Orthorhombic MoPC from first principles

MoPC was built from ReBC (Pmm2; itself made from RuB2 by substitution) by replacing B by P, then replacing Re by Mo.

Method
Structure relaxed by PBE in the program Quantum ESPRESSO.

Computing times, on virtual CPUs of a shared server
Method | k-points | One run
PBE (Quantum ESPRESSO) | 14×8×7 | 98 s on 4 CPUs
revTPSS (VASP) | 14×8×7 | not given
One run is the wall time to compute the 6-atom cell from scratch, at fixed geometry with those k-points, plus any analysis of its bands, orbitals and charges, which differs between methods.

A machine-learned potential finds that this structure, once disturbed, distorts and gains at least 264 meV per atom. The density of states is a broadened average over interpolated bands, and can be 20% or more from the value at the Fermi level itself. The formation energy's elemental references include diamond-cubic C and orthorhombic P.

Structure
The crystal is orthorhombic (Pmm2). Its primitive cell in POSCAR format:
MoPC
1.0
2.815 0 0
0 5.2436 0
0 0 5.1076
P C Mo
2 2 2
Direct
0 0.7935 0.425
0 0.2065 0.425
0.5 0.6442 0.5828
0.5 0.3558 0.5828
0 0 0.0155
0.5 0.5 0.969

Properties
Formation energy (eV/atom): PBE gives 0.602
Volume per atom (Å³): PBE gives 12.57
Density of states at E_F (states/eV per atom): PBE gives 0.50

It has no band gap in PBE, and the states at the Fermi level are mainly Mo d. The machine-learned potential MACE-MPA-0 has no result, as it relaxes the crystal to another structure.

Stability
In PBE it is unstable against its elements.